Relaxed structures: CdZn2Te3

One point defect at a time was put into CdZn2Te3: Cd vacancy (site 1 of 2); Zn-on-Cd antisite (site 1 of 2); Cd vacancy (site 2 of 2). The perfect cell has 36 atoms. Its lattice was held, and the atoms relaxed.

CdZn2Te3 (Cm), relaxed in PBE (VASP):
{"group": "Cm", "cell": {"a": 16.607, "b": 4.462, "c": 10.678, "beta": 105.92}, "sites": [["Cd", "2a", 0.2223, 0, 0.441], ["Cd", "2a", 0.3923, 0.5, 0.7795], ["Te", "2a", 0.0183, 0, 0.6455], ["Te", "2a", 0.0645, 0, 0.2529], ["Te", "2a", 0.1788, 0.5, 0.9882], ["Te", "2a", 0.2306, 0.5, 0.605], ["Te", "2a", 0.3531, 0, 0.3158], ["Te", "2a", 0.4022, 0, 0.9451], ["Zn", "2a", 0.0551, 0.5, 0.1095], ["Zn", "2a", 0.11, 0.5, 0.7263], ["Zn", "2a", 0.2754, 0, 0.0577], ["Zn", "2a", 0.4472, 0.5, 0.3835]]}

A neutral Cd vacancy (site 1 of 2) in CdZn2Te3 (Cm), 36-atom cell, relaxed in PBE (VASP):
35
Lattice="8.3035 -6.6933 -0.0023 8.3035 6.6933 -0.0023 -2.9266 0 10.2687" pbc="T T T"
Zn 12.784 -2.221 0.553
Zn 4.376 0 0.574
Zn 12.784 2.221 0.553
Zn 8.853 -4.485 1.058
Zn 8.886 0 1.115
Zn 8.853 4.485 1.058
Te 8.624 -2.24 2.593
Te 0.333 0 2.604
Te 8.624 2.24 2.593
Te 4.931 -4.486 3.243
Te 4.951 0 3.227
Te 4.931 4.486 3.243
Zn 6.28 -2.256 3.954
Zn 6.28 2.256 3.954
Zn 14.657 0 4.051
Cd 2.431 0 4.527
Cd 10.695 -2.123 4.587
Cd 10.695 2.123 4.587
Te 2.059 -2.246 6.208
Te 2.059 2.246 6.208
Te 10.584 0 6.466
Te 6.731 -2.237 6.638
Te 6.731 2.237 6.638
Te -1.8 0 6.723
Zn 7.958 -4.565 7.403
Zn 8.104 0 7.412
Zn 7.958 4.565 7.403
Cd 4.23 -2.336 8.04
Cd 4.23 2.336 8.04
Te 3.908 -4.715 9.57
Te 3.908 4.715 9.57
Te 3.905 0 9.673
Te 0.079 -2.242 10.123
Te 8.369 0 10.148
Te 0.079 2.242 10.123

A neutral Zn-on-Cd antisite (site 1 of 2) in CdZn2Te3 (Cm), 36-atom cell, relaxed in PBE (VASP):
36
Lattice="8.3035 -6.6933 -0.0023 8.3035 6.6933 -0.0023 -2.9266 0 10.2687" pbc="T T T"
Zn 12.744 -2.215 0.56
Zn 4.411 0 0.589
Zn 12.744 2.215 0.56
Zn 8.896 -4.477 1.11
Zn 8.895 0 1.12
Zn 8.896 4.477 1.11
Te 8.638 -2.235 2.591
Te 0.311 0 2.617
Te 8.638 2.235 2.591
Te 4.938 -4.46 3.229
Te 4.943 0 3.241
Te 4.938 4.46 3.229
Zn 6.306 -2.235 3.937
Zn 6.306 2.235 3.937
Zn 14.58 0 3.972
Cd 10.707 -2.221 4.544
Cd 2.405 0 4.524
Cd 10.707 2.221 4.544
Te 2.029 -2.223 6.216
Te 2.029 2.223 6.216
Te 10.482 0 6.297
Te 6.727 -2.22 6.626
Te 6.727 2.22 6.626
Te -1.725 0 6.705
Zn 8.057 0 7.449
Zn 7.962 -4.482 7.464
Zn 7.962 4.482 7.464
Cd 4.225 -2.247 7.994
Zn 12.517 0 8.031
Cd 4.225 2.247 7.994
Te 3.944 -4.558 9.622
Te 3.944 4.558 9.622
Te 3.918 0 9.692
Te 0.092 -2.237 10.149
Te 8.384 0 10.143
Te 0.092 2.237 10.149

A neutral Cd vacancy (site 2 of 2) in CdZn2Te3 (Cm), 36-atom cell, relaxed in PBE (VASP):
35
Lattice="8.3035 -6.6933 -0.0023 8.3035 6.6933 -0.0023 -2.9266 0 10.2687" pbc="T T T"
Zn 4.392 0.019 0.618
Zn 12.695 2.212 0.616
Zn 12.761 -2.231 0.721
Zn 8.934 4.462 1.122
Zn 8.914 -4.404 1.172
Zn 8.914 -0.058 1.172
Te 0.336 0.005 2.6
Te 8.639 2.226 2.598
Te 8.759 -2.231 2.74
Te 4.945 -4.479 3.261
Te 4.945 0.017 3.261
Te 4.737 4.462 3.373
Zn 6.358 -2.231 3.909
Zn 14.567 -0.108 3.884
Zn 6.264 2.339 3.887
Cd 2.398 0.119 4.575
Cd 10.702 2.112 4.573
Te 10.355 -0.297 6.056
Te 2.051 2.528 6.058
Te 2.049 -2.231 6.185
Te 6.698 -2.231 6.635
Te -1.582 0.015 6.617
Te 6.722 2.216 6.615
Zn 8.096 -4.451 7.423
Zn 8.096 -0.011 7.423
Zn 7.979 4.462 7.446
Cd 12.465 -0.014 7.92
Cd 4.162 2.245 7.922
Cd 4.214 -2.231 8.006
Te 3.911 -4.479 9.704
Te 3.911 0.016 9.704
Te 3.925 4.462 9.71
Te 0.099 -2.231 10.14
Te 8.395 -0.022 10.144
Te 0.091 2.253 10.147
